Relaxed structures: TiVS4

In a sheet of TiVS4, every S atom was replaced by O or Te. Each began in the structure of TiVS4, and the atoms and the in-plane lattice relaxed within its symmetry.

A sheet of TiVO4, spin-polarized, relaxed in PBEsol (GPAW):
6
Lattice="2.9146 0 0 0 5.0836 0 0 0 15.3997" pbc="T T F"
O 0 1.683 6.726
O 1.457 4.261 6.732
V 0 0 7.7
Ti 1.457 2.542 7.7
O 1.457 0.823 8.668
O 0 3.401 8.674

A sheet of TiVTe4, spin-polarized, relaxed in PBEsol (GPAW):
6
Lattice="3.6003 0 0 0 6.1776 0 0 0 16.4025" pbc="T T F"
Te 0 2.045 6.433
Te 1.8 5.182 6.466
V 0 0 8.201
Ti 1.8 3.089 8.201
Te 1.8 0.996 9.936
Te 0 4.133 9.969
